Relaxed structures: In4NP2As

Films of In4NP2As with (010) faces were cut to different thicknesses. Each has the bulk's composition, and bare surfaces. Indices refer to the conventional cell of the ordered crystal (Cm). The in-plane lattice was held at the bulk's, and all atoms relaxed.

In4NP2As (Cm), relaxed in PBEsol:
{"group": "Cm", "cell": {"a": 13.415, "b": 4.023, "c": 6.989, "beta": 100.44}, "sites": [["As", "2a", 0.4389, 0.5, 0.3254], ["In", "2a", 0.027, 0.5, 0.514], ["In", "2a", 0.2397, 0.5, 0.2807], ["In", "2a", 0.2406, 0, 0.7157], ["In", "2a", 0.4938, 0.5, 0.9942], ["N", "2a", 0.1914, 0.5, 0.5662], ["P", "2a", 0.1857, 0, 0.0587], ["P", "2a", 0.4329, 0, 0.7951]]}

In4NP2As (Cm), relaxed in r2SCAN+rVV10:
{"group": "Cm", "cell": {"a": 13.411, "b": 4.031, "c": 6.988, "beta": 100.53}, "sites": [["As", "2a", 0.4394, 0.5, 0.3256], ["In", "2a", 0.0267, 0.5, 0.5137], ["In", "2a", 0.2403, 0.5, 0.2808], ["In", "2a", 0.2404, 0, 0.7156], ["In", "2a", 0.4934, 0.5, 0.994], ["N", "2a", 0.1913, 0.5, 0.566], ["P", "2a", 0.1857, 0, 0.0587], ["P", "2a", 0.4328, 0, 0.7954]]}

The (010) surface of In4NP2As (Cm), 4.0 Å film, relaxed in r2SCAN:
16
Lattice="7.0154 -0.0021 0 -2.4447 13.2327 0 0 0 15.0114" pbc="T T F"
P 5.979 4.26 5.912
As 3.572 7.805 5.971
P 1.371 0.714 6.28
In 1.014 3.149 6.863
In 5.656 6.554 6.915
N 1.3 10.9 7.315
In 2.13 6.316 7.529
In 3.134 9.915 7.458
In 0.908 12.932 7.483
In 4.356 3.299 7.554
N 2.523 4.284 7.696
In -0.209 9.765 8.148
In 4.434 13.17 8.096
P 0.148 7.331 8.731
As 4.794 1.188 9.041
P 4.756 10.876 9.1

The (010) surface of In4NP2As (Cm), 4.0 Å film, relaxed in PBEsol:
16
Lattice="6.9891 0 0 -2.4317 13.1929 0 0 0 15.0114" pbc="T T F"
P 5.958 4.257 5.925
As 3.568 7.774 5.976
P 1.376 0.723 6.253
In 1.005 3.138 6.889
In 5.638 6.534 6.957
N 1.291 10.865 7.276
In 2.122 6.299 7.535
In 3.122 9.885 7.455
In 0.906 12.895 7.476
In 4.338 3.288 7.556
N 2.506 4.268 7.736
In -0.211 9.734 8.123
In 4.422 13.13 8.055
P 0.16 7.319 8.758
As 4.784 1.177 9.035
P 4.742 10.854 9.087

The (010) surface of In4NP2As (Cm), 4.0 Å film, relaxed in r2SCAN+rVV10:
16
Lattice="6.9885 -0.005 0 -2.4409 13.1872 0 0 0 15.0114" pbc="T T F"
P 5.953 4.242 5.904
As 3.555 7.776 5.965
P 1.363 0.709 6.269
In 1.007 3.137 6.865
In 5.633 6.529 6.918
N 1.29 10.861 7.301
In 2.12 6.297 7.534
In 3.121 9.878 7.455
In 0.9 12.89 7.478
In 4.342 3.285 7.556
N 2.511 4.267 7.71
In -0.213 9.73 8.146
In 4.412 13.122 8.093
P 0.142 7.302 8.743
As 4.776 1.183 9.046
P 4.732 10.836 9.108

The (010) surface of In4NP2As (Cm), 6.0 Å film, relaxed in r2SCAN:
24
Lattice="7.0154 -0.0021 0 -2.4447 13.2327 0 0 0 17.0228" pbc="T T F"
As 3.226 7.347 6.08
P 1.269 0.876 6.18
P 5.898 4.119 6.26
In 5.612 6.553 6.711
N 1.176 10.828 6.745
In 0.947 12.892 6.734
In 3.01 9.855 6.795
In 1.217 3.311 6.914
In 0.301 0.192 8.511
As 4.824 0.965 8.511
In 4.633 3.587 8.511
N 2.457 4.204 8.511
In 2.405 6.431 8.511
P 0.082 7.547 8.511
In 0.123 10.106 8.511
P 4.695 10.86 8.511
In 1.217 3.311 10.108
In 3.01 9.855 10.228
In 5.612 6.553 10.312
N 1.176 10.828 10.278
In 0.947 12.892 10.289
P 1.269 0.876 10.843
P 5.898 4.119 10.763
As 3.226 7.347 10.943

The (010) surface of In4NP2As (Cm), 6.0 Å film, relaxed in PBEsol:
24
Lattice="6.9891 0 0 -2.4317 13.1929 0 0 0 17.0228" pbc="T T F"
As 3.21 7.321 6.085
P 1.26 0.876 6.179
P 5.871 4.098 6.26
In 5.589 6.528 6.736
N 1.163 10.79 6.731
In 3 9.824 6.816
In 0.944 12.855 6.753
In 1.211 3.3 6.93
In 0.318 0.208 8.511
As 4.814 0.974 8.511
In 4.626 3.593 8.511
N 2.456 4.195 8.511
In 2.412 6.415 8.511
P 0.096 7.526 8.511
In 0.128 10.078 8.511
P 4.684 10.843 8.511
In 1.211 3.3 10.093
In 3 9.824 10.207
In 5.589 6.528 10.287
N 1.163 10.79 10.292
In 0.944 12.855 10.27
P 1.26 0.876 10.844
P 5.871 4.098 10.763
As 3.21 7.321 10.938

The (010) surface of In4NP2As (Cm), 6.0 Å film, relaxed in r2SCAN+rVV10:
24
Lattice="6.9885 -0.005 0 -2.4409 13.1872 0 0 0 17.0228" pbc="T T F"
As 3.202 7.313 6.08
P 1.261 0.873 6.177
P 5.87 4.097 6.259
In 5.586 6.528 6.713
N 1.164 10.787 6.742
In 0.94 12.85 6.736
In 2.996 9.816 6.798
In 1.215 3.302 6.916
In 0.306 0.198 8.511
As 4.807 0.964 8.511
In 4.618 3.578 8.511
N 2.448 4.189 8.511
In 2.397 6.41 8.511
P 0.079 7.519 8.511
In 0.119 10.071 8.511
P 4.672 10.822 8.511
In 1.215 3.302 10.107
In 2.996 9.816 10.225
In 5.586 6.528 10.31
N 1.164 10.787 10.28
In 0.94 12.85 10.287
P 1.261 0.873 10.846
P 5.87 4.097 10.764
As 3.202 7.313 10.943

The (010) surface of In4NP2As (Cm), 8.0 Å film, relaxed in r2SCAN:
32
Lattice="7.0154 -0.0021 0 -2.4447 13.2327 0 0 0 19.0343" pbc="T T F"
As 3.283 7.374 5.944
P 1.241 0.861 6.087
P 5.868 4.147 6.258
In 5.591 6.58 6.83
In 3.029 9.786 6.919
In 0.851 12.87 6.866
In 1.116 3.233 7.012
N 1.221 10.826 6.952
In 0.143 0.106 8.277
In 2.363 6.374 8.265
In 4.518 3.538 8.368
N 2.395 4.181 8.471
P 4.696 10.819 8.545
As 4.711 0.911 8.617
P 0.101 7.526 8.588
In 0.167 10.094 8.638
P 1.323 0.91 10.447
In 1.39 3.478 10.397
As 3.488 7.528 10.417
P 5.918 4.203 10.489
N 1.173 10.797 10.563
In 3.295 10.154 10.666
In -1.08 6.723 10.758
In 1.141 12.991 10.77
In -0.107 9.849 12.022
In 4.251 3.17 12.115
N 2.444 4.21 12.082
In 2.074 6.254 12.168
In 4.369 13.196 12.204
P 4.646 10.764 12.776
P 0.019 7.478 12.948
As 4.506 0.757 13.09

The (010) surface of In4NP2As (Cm), 8.0 Å film, relaxed in PBEsol:
32
Lattice="6.9891 0 0 -2.4317 13.1929 0 0 0 19.0343" pbc="T T F"
As 3.275 7.35 5.95
P 1.237 0.86 6.083
P 5.843 4.135 6.269
In 5.566 6.559 6.875
In 3.019 9.75 6.948
N 1.208 10.787 6.945
In 0.848 12.836 6.897
In 1.104 3.214 7.037
In 0.149 0.11 8.269
In 2.36 6.354 8.261
In 4.504 3.537 8.377
N 2.389 4.17 8.476
As 4.698 0.918 8.636
P 0.112 7.507 8.609
In 0.171 10.067 8.644
P 4.685 10.794 8.553
P 1.328 0.91 10.425
In 1.387 3.471 10.39
As 3.483 7.514 10.398
P 5.901 4.197 10.481
N 1.174 10.766 10.558
In 3.288 10.134 10.657
In -1.067 6.707 10.765
In 1.144 12.95 10.773
In -0.112 9.81 11.998
In 4.235 3.153 12.086
N 2.424 4.191 12.089
In 2.064 6.239 12.137
In 4.35 13.155 12.16
P 4.627 10.731 12.766
P 0.021 7.456 12.951
As 4.49 0.753 13.084

The (010) surface of In4NP2As (Cm), 8.0 Å film, relaxed in r2SCAN+rVV10:
32
Lattice="6.9885 -0.005 0 -2.4409 13.1872 0 0 0 19.0343" pbc="T T F"
As 3.262 7.339 5.945
P 1.235 0.859 6.08
P 5.84 4.128 6.26
In 5.566 6.556 6.842
In 3.014 9.744 6.925
In 0.843 12.828 6.87
In 1.11 3.221 7.017
N 1.21 10.785 6.952
In 0.144 0.109 8.271
In 2.354 6.351 8.266
In 4.501 3.527 8.373
N 2.385 4.165 8.476
P 4.675 10.779 8.547
As 4.693 0.909 8.624
P 0.099 7.5 8.597
In 0.164 10.061 8.642
P 1.319 0.907 10.437
In 1.385 3.468 10.392
As 3.472 7.503 10.41
P 5.896 4.186 10.487
N 1.165 10.759 10.558
In 3.281 10.121 10.661
In -1.077 6.703 10.763
In 1.134 12.945 10.768
In -0.111 9.814 12.017
In 4.235 3.15 12.11
N 2.431 4.192 12.082
In 2.064 6.234 12.164
In 4.345 13.15 12.193
P 4.619 10.721 12.774
P 0.014 7.452 12.955
As 4.483 0.745 13.09

The (010) surface of In4NP2As (Cm), 10.1 Å film, relaxed in r2SCAN:
40
Lattice="7.0154 -0.0021 0 -2.4447 13.2327 0 0 0 21.0457" pbc="T T F"
As 3.215 7.319 5.976
P 1.201 0.875 6.127
P 5.887 4.11 6.287
In 5.56 6.545 6.747
In 0.811 12.825 6.764
In 2.962 9.76 6.881
N 1.159 10.79 6.935
In 1.129 3.226 7.113
In 2.342 6.368 8.343
In 0.161 0.125 8.364
As 4.717 0.908 8.43
In 4.551 3.528 8.428
P 0.076 7.544 8.457
P 4.667 10.813 8.486
N 2.416 4.175 8.601
In 0.125 10.091 8.672
P 1.327 0.916 10.523
In 1.491 3.508 10.523
P 5.93 4.175 10.523
In -1.131 6.703 10.523
As 3.386 7.449 10.523
In 3.237 10.129 10.523
N 1.138 10.802 10.523
In 1.169 13.001 10.523
N 2.416 4.175 12.445
In 0.125 10.091 12.373
As 4.717 0.908 12.616
In 4.551 3.528 12.618
P 0.076 7.544 12.589
P 4.667 10.813 12.56
In 0.161 0.125 12.682
In 2.342 6.368 12.703
In 1.129 3.226 13.933
N 1.159 10.79 14.111
In 2.962 9.76 14.165
In 5.56 6.545 14.298
In 0.811 12.825 14.281
P 5.887 4.11 14.759
P 1.201 0.875 14.918
As 3.215 7.319 15.07

The (010) surface of In4NP2As (Cm), 10.1 Å film, relaxed in PBEsol:
40
Lattice="6.9891 0 0 -2.4317 13.1929 0 0 0 21.0457" pbc="T T F"
As 3.203 7.295 5.989
P 1.189 0.876 6.138
P 5.865 4.09 6.3
In 5.536 6.519 6.786
In 0.8 12.784 6.792
In 2.952 9.725 6.914
N 1.143 10.746 6.929
In 1.122 3.211 7.146
In 0.165 0.134 8.375
As 4.697 0.912 8.438
In 4.54 3.526 8.44
In 2.344 6.351 8.351
P 0.088 7.523 8.468
P 4.655 10.791 8.496
N 2.415 4.167 8.612
In 0.127 10.061 8.682
P 1.326 0.919 10.523
In 1.492 3.501 10.523
P 5.916 4.162 10.523
In -1.118 6.681 10.523
As 3.379 7.436 10.523
In 3.229 10.107 10.523
N 1.136 10.77 10.523
In 1.168 12.96 10.523
N 2.415 4.167 12.434
In 0.127 10.061 12.364
P 4.655 10.791 12.55
As 4.697 0.912 12.607
In 4.54 3.526 12.606
P 0.088 7.523 12.578
In 0.165 0.134 12.671
In 2.344 6.351 12.695
In 1.122 3.211 13.9
In 2.952 9.725 14.131
N 1.143 10.746 14.116
In 5.536 6.519 14.26
In 0.8 12.784 14.254
P 5.865 4.09 14.745
P 1.189 0.876 14.907
As 3.203 7.295 15.057

The (010) surface of In4NP2As (Cm), 10.1 Å film, relaxed in r2SCAN+rVV10:
40
Lattice="6.9885 -0.005 0 -2.4409 13.1872 0 0 0 21.0457" pbc="T T F"
As 3.192 7.284 5.979
P 1.192 0.873 6.128
P 5.86 4.089 6.291
In 5.534 6.521 6.756
In 0.801 12.781 6.77
In 2.946 9.718 6.89
N 1.146 10.747 6.938
In 1.124 3.215 7.122
In 2.333 6.345 8.348
In 0.163 0.128 8.368
As 4.698 0.905 8.436
In 4.535 3.517 8.434
P 0.074 7.518 8.462
P 4.645 10.774 8.49
N 2.408 4.16 8.608
In 0.12 10.057 8.68
P 1.323 0.914 10.523
In 1.489 3.497 10.523
P 5.91 4.156 10.523
In -1.128 6.681 10.523
As 3.37 7.425 10.523
In 3.222 10.095 10.523
N 1.129 10.764 10.523
In 1.162 12.955 10.523
N 2.408 4.16 12.438
In 0.12 10.057 12.366
As 4.698 0.905 12.61
In 4.535 3.517 12.612
P 0.074 7.518 12.584
P 4.645 10.774 12.556
In 0.163 0.128 12.678
In 2.333 6.345 12.697
In 1.124 3.215 13.924
N 1.146 10.747 14.108
In 2.946 9.718 14.156
In 5.534 6.521 14.29
In 0.801 12.781 14.275
P 5.86 4.089 14.755
P 1.192 0.873 14.918
As 3.192 7.284 15.066
